Relaxed structures: Ta2Nb4As3P3

One point defect at a time was put into Ta2Nb4As3P3: P-on-As antisite (next to 4 Nb and 2 Ta); P-on-Nb antisite (site 3 of 3); As-on-Nb antisite (site 3 of 3). The perfect cell has 36 atoms. Its lattice was held, and the atoms relaxed.

A neutral P-on-As antisite (next to 4 Nb and 2 Ta) in Ta2Nb4As3P3 (C2), 36-atom cell, relaxed in r2SCAN:
36
Lattice="-0.0438 5.7927 7.1985 -0.0438 -5.7927 7.1985 7.1984 5.7927 -0.0438" pbc="T T T"
Ta 5.99 4.884 1.162
Nb 2.395 1.893 2.342
As 4.793 2.899 2.374
Nb 1.179 -0.919 3.587
Nb 3.577 4.873 3.582
P 5.977 5.782 3.563
Nb 4.764 1.876 4.772
As 2.364 2.885 4.775
As 7.161 2.899 4.752
Nb 7.163 7.67 4.758
Ta 3.548 -0.942 5.998
P 1.163 -0.016 5.991
Ta 1.166 4.878 5.988
Ta 5.963 4.884 5.963
P 3.559 5.779 5.986
Nb -0.004 -3.897 7.194
P 2.356 -2.887 7.184
Nb 2.356 1.877 7.184
As 4.765 2.895 7.171
Nb 4.715 7.689 7.173
As 7.145 8.688 7.153
Ta 1.164 -0.942 8.37
P 3.548 -0.016 8.377
Ta 3.546 4.878 8.38
P 1.152 5.779 8.382
P 5.949 5.785 8.355
As -0.053 -2.903 9.598
Nb -0.053 1.876 9.596
Nb 4.747 1.877 9.566
As 2.348 2.885 9.593
P 1.138 -0.01 10.787
Nb 5.933 4.873 10.761
P 3.53 5.783 10.779
Nb 2.317 1.893 12.026
As 4.721 2.889 11.969
P 5.917 5.785 13.167

A neutral P-on-As antisite (next to 4 Nb and 2 Ta) in Ta2Nb4As3P3 (C2), 36-atom cell, relaxed in PBEsol:
36
Lattice="-0.0515 5.7179 7.1616 -0.0515 -5.7179 7.1616 7.1616 5.7179 -0.0515" pbc="T T T"
Ta 5.958 4.824 1.149
Nb 2.379 1.872 2.327
As 4.765 2.858 2.358
P 5.942 5.703 3.538
Nb 1.169 -0.904 3.567
Nb 3.554 4.814 3.56
Nb 4.735 1.855 4.742
As 2.348 2.843 4.746
As 7.12 2.858 4.718
Nb 7.122 7.574 4.724
Ta 5.926 4.824 5.926
P 3.534 5.701 5.949
Ta 3.524 -0.926 5.963
P 1.151 -0.018 5.956
Ta 1.152 4.817 5.956
P 2.336 -2.854 7.144
Nb 2.336 1.857 7.144
As 4.733 2.852 7.129
Nb 4.682 7.593 7.132
As 7.1 8.57 7.109
Nb -0.011 -3.843 7.157
Ta 1.148 -0.926 8.326
P 3.521 -0.018 8.333
Ta 3.519 4.817 8.333
P 1.137 5.701 8.34
P 5.909 5.708 8.308
As -0.065 -2.869 9.549
Nb -0.064 1.855 9.547
Nb 4.711 1.856 9.513
As 2.324 2.843 9.543
P 1.12 -0.013 10.73
Nb 5.891 4.814 10.7
P 3.5 5.705 10.72
As 4.685 2.849 11.901
Nb 2.292 1.872 11.962
P 5.873 5.708 13.091

A neutral P-on-Nb antisite (site 3 of 3) in Ta2Nb4As3P3 (C2), 36-atom cell, relaxed in r2SCAN:
36
Lattice="-0.0438 5.7927 7.1985 -0.0438 -5.7927 7.1985 7.1984 5.7927 -0.0438" pbc="T T T"
P 1.168 -0.035 1.211
Ta 5.942 4.881 1.178
Nb 2.378 1.878 2.376
As 4.758 2.907 2.382
Nb 1.16 -0.923 3.633
P 3.555 -0.01 3.587
Nb 3.557 4.869 3.623
P 5.945 5.765 3.593
As 2.27 2.922 4.734
Nb 4.759 1.88 4.774
As 7.15 2.907 4.785
Nb 7.085 7.679 4.77
Ta 3.533 -0.855 6.011
P 5.954 -0.008 5.985
P 1.099 0.051 6.039
Ta 1.089 4.894 5.998
Ta 5.921 4.882 5.982
P 3.501 5.792 6.043
P 2.955 1.611 6.589
Nb -0.037 -3.913 7.21
As 2.341 -2.877 7.196
As -0.017 2.887 7.246
Nb 4.744 7.694 7.189
As 4.809 2.933 7.265
Ta 1.099 -0.942 8.432
P 3.5 0.049 8.441
P 5.949 5.799 8.391
Ta 3.533 4.893 8.456
As 2.296 2.873 9.549
Nb 4.732 1.886 9.645
As 7.123 2.875 9.576
Nb 7.12 7.698 9.576
P 1.099 0.004 10.785
Nb 5.912 4.873 10.779
Nb 2.3 1.898 11.993
As 4.67 2.934 12.017

A neutral P-on-Nb antisite (site 3 of 3) in Ta2Nb4As3P3 (C2), 36-atom cell, relaxed in PBEsol:
36
Lattice="-0.0515 5.7179 7.1616 -0.0515 -5.7179 7.1616 7.1616 5.7179 -0.0515" pbc="T T T"
P 1.159 -0.035 1.207
Ta 5.915 4.818 1.16
Nb 2.362 1.858 2.362
As 4.727 2.867 2.371
Nb 1.155 -0.91 3.609
P 3.534 -0.014 3.566
Nb 3.532 4.816 3.6
P 5.916 5.684 3.563
As 2.25 2.888 4.703
Nb 7.046 7.582 4.733
Nb 4.715 1.864 4.759
As 7.105 2.867 4.754
P 5.917 -0.01 5.943
Ta 5.885 4.829 5.947
Ta 3.513 -0.85 5.973
P 1.096 0.052 6.009
Ta 1.086 4.835 5.971
P 3.48 5.725 6.003
P 2.897 1.584 6.587
Nb 4.717 7.601 7.149
Nb -0.046 -3.858 7.174
As 2.323 -2.849 7.155
As 0.002 2.829 7.207
As 4.778 2.896 7.226
P 5.906 5.724 8.346
Ta 1.085 -0.928 8.387
P 3.467 0.05 8.388
Ta 3.501 4.835 8.399
As 2.274 2.818 9.472
As 7.077 2.836 9.518
Nb 7.066 7.604 9.526
Nb 4.701 1.864 9.589
P 1.08 0.002 10.731
Nb 5.87 4.813 10.718
Nb 2.273 1.88 11.923
As 4.637 2.888 11.946

A neutral As-on-Nb antisite (site 3 of 3) in Ta2Nb4As3P3 (C2), 36-atom cell, spin-polarized, relaxed in r2SCAN:
36
Lattice="-0.0438 5.7927 7.1985 -0.0438 -5.7927 7.1985 7.1984 5.7927 -0.0438" pbc="T T T"
Ta 6.011 4.889 1.159
Nb 2.398 1.903 2.381
As 4.795 2.913 2.376
Nb 1.181 -0.915 3.569
P 3.588 0.005 3.6
Nb 3.574 4.878 3.6
P 5.977 5.789 3.563
As 7.159 2.913 4.75
Nb 7.149 7.685 4.743
Nb 4.758 1.912 4.778
As 2.355 2.92 4.754
P 1.113 -0.071 5.938
Ta 3.569 -0.938 5.975
P 5.941 0.008 5.955
Ta 1.129 4.905 5.952
Ta 5.943 4.889 5.967
P 3.538 5.793 6.007
As 7.122 8.724 7.144
Nb -0.042 -3.886 7.191
As 2.356 -2.894 7.184
As 2.356 1.486 7.184
As 4.787 2.931 7.18
Nb 4.753 7.7 7.176
Ta 1.142 -0.938 8.392
P 3.599 -0.071 8.43
Ta 3.582 4.905 8.416
P 1.174 5.793 8.361
P 5.969 5.8 8.369
As -0.046 -2.897 9.592
Nb -0.046 1.912 9.59
Nb 4.761 1.893 9.581
As 2.356 2.92 9.614
P 1.123 0.005 10.768
Nb 5.933 4.874 10.761
Nb 2.313 1.903 11.987
As 4.714 2.896 11.974

A neutral As-on-Nb antisite (site 3 of 3) in Ta2Nb4As3P3 (C2), 36-atom cell, spin-polarized, relaxed in PBEsol:
36
Lattice="-0.0515 5.7179 7.1616 -0.0515 -5.7179 7.1616 7.1616 5.7179 -0.0515" pbc="T T T"
Ta 5.974 4.828 1.145
Nb 2.385 1.875 2.364
As 4.765 2.868 2.358
P 5.942 5.7 3.538
Nb 1.173 -0.9 3.554
P 3.567 -0.003 3.575
Nb 3.55 4.817 3.574
Nb 4.732 1.883 4.745
As 2.337 2.871 4.725
As 7.119 2.868 4.717
Nb 7.104 7.584 4.707
Ta 3.547 -0.917 5.939
P 1.113 -0.056 5.917
P 5.909 0 5.914
Ta 1.125 4.834 5.928
Ta 5.91 4.828 5.931
P 3.514 5.711 5.969
As 2.336 -2.86 7.144
As 2.336 1.603 7.144
As 4.755 2.88 7.14
Nb 4.718 7.597 7.136
As 7.078 8.598 7.098
Nb -0.046 -3.839 7.153
P 1.158 5.711 8.32
P 5.925 5.718 8.323
Ta 1.124 -0.917 8.35
P 3.558 -0.056 8.372
Ta 3.546 4.834 8.361
As -0.055 -2.866 9.541
Nb -0.06 1.883 9.544
Nb 4.729 1.866 9.531
As 2.334 2.871 9.564
P 1.105 -0.004 10.714
Nb 5.891 4.806 10.7
Nb 2.287 1.875 11.925
As 4.675 2.852 11.91
